Relaxed structures: Mg3ZnO4

Films of Mg3ZnO4 with (11-20) faces were cut to different thicknesses. Each has the bulk's composition, and bare surfaces. The in-plane lattice was held at the bulk's, and all atoms relaxed.

Mg3ZnO4 (P3m1), relaxed in PBE (VASP):
{"group": "P3m1", "cell": {"a": 3.277, "c": 10.533}, "sites": [["Mg", "1a", 0, 0, 0.7217], ["Mg", "1b", "1/3", "2/3", 0.97], ["Mg", "1c", "2/3", "1/3", 0.4707], ["O", "1a", 0, 0, 0.0263], ["O", "1a", 0, 0, 0.5313], ["O", "1b", "1/3", "2/3", 0.7811], ["O", "1c", "2/3", "1/3", 0.2815], ["Zn", "1a", 0, 0, 0.2173]]}

The (11-20) surface of Mg3ZnO4 (P3m1), 4.9 Å film, relaxed in PBE (VASP):
24
Lattice="10.5332 0 0 0 5.6762 0 0 0 16.2772" pbc="T T F"
O 2.242 0.826 6.538
O 10.207 2.723 6.52
O 4.864 2.942 6.547
O 7.531 4.858 6.487
Mg 0.347 0.94 6.625
Mg 3.003 2.578 6.625
Mg 5.634 4.672 6.64
Zn 8.39 3.189 6.674
O 4.924 0.076 8.139
Zn 8.17 0.14 8.139
Mg 5.581 1.971 8.139
O 7.563 2.035 8.139
O 2.286 3.647 8.139
Mg 0.332 3.687 8.139
Mg 2.911 5.54 8.139
O 10.195 5.562 8.139
Zn 8.39 3.189 9.603
Mg 5.634 4.672 9.637
O 2.242 0.826 9.74
Mg 0.347 0.94 9.652
Mg 3.003 2.578 9.653
O 4.864 2.942 9.73
O 10.207 2.723 9.757
O 7.531 4.858 9.79

The (11-20) surface of Mg3ZnO4 (P3m1), 6.6 Å film, relaxed in PBE (VASP):
32
Lattice="10.5332 0 0 0 5.6762 0 0 0 17.9157" pbc="T T F"
O 2.248 0.872 6.535
O 10.208 2.746 6.525
O 4.859 2.933 6.547
O 7.542 4.821 6.486
Mg 0.36 0.975 6.636
Mg 2.994 2.622 6.643
Zn 8.378 3.142 6.715
Mg 5.653 4.643 6.682
O 4.931 0.044 8.142
Zn 8.212 0.097 8.084
Mg 5.569 1.933 8.08
O 7.554 1.984 8.128
Mg 0.32 3.72 8.114
O 2.29 3.691 8.14
Mg 2.924 5.58 8.094
O 10.225 5.606 8.137
Mg 0.32 0.882 9.801
O 2.29 0.853 9.776
Mg 2.924 2.742 9.822
O 10.225 2.768 9.779
O 4.931 2.882 9.774
Zn 8.212 2.935 9.832
Mg 5.569 4.771 9.836
O 7.554 4.822 9.788
Zn 8.378 0.304 11.2
Mg 5.653 1.805 11.234
Mg 0.36 3.813 11.28
Mg 2.994 5.46 11.273
O 4.859 0.095 11.368
O 7.542 1.983 11.43
O 2.248 3.71 11.381
O 10.208 5.584 11.391

The (11-20) surface of Mg3ZnO4 (P3m1), 8.2 Å film, relaxed in PBE (VASP):
40
Lattice="10.5332 0 0 0 5.6762 0 0 0 19.5543" pbc="T T F"
O 2.247 0.886 6.533
O 10.212 2.757 6.521
O 7.54 4.815 6.48
Mg 0.359 0.985 6.63
Mg 3.001 2.632 6.637
O 4.869 2.925 6.554
Zn 8.379 3.14 6.701
Mg 5.651 4.642 6.666
O 4.926 0.041 8.129
Zn 8.209 0.07 8.099
Mg 5.576 1.928 8.1
O 7.564 1.964 8.116
Mg 0.323 3.733 8.115
O 2.294 3.713 8.128
Mg 2.919 5.603 8.102
O 10.223 5.614 8.13
Mg 0.304 0.889 9.777
O 2.299 0.865 9.777
Mg 2.93 2.768 9.777
O 10.255 2.797 9.777
O 4.938 2.856 9.777
Zn 8.24 2.896 9.777
Mg 5.559 4.762 9.777
O 7.555 4.793 9.777
O 4.926 0.041 11.425
O 7.564 1.964 11.438
Mg 0.323 3.733 11.439
O 2.294 3.713 11.427
O 10.223 5.614 11.424
Zn 8.209 0.07 11.455
Mg 5.576 1.928 11.454
Mg 2.919 5.603 11.452
Mg 0.359 0.985 12.924
Mg 3.001 2.632 12.917
Zn 8.379 3.14 12.853
Mg 5.651 4.642 12.888
O 2.247 0.886 13.021
O 10.212 2.757 13.033
O 4.869 2.925 13
O 7.54 4.815 13.074
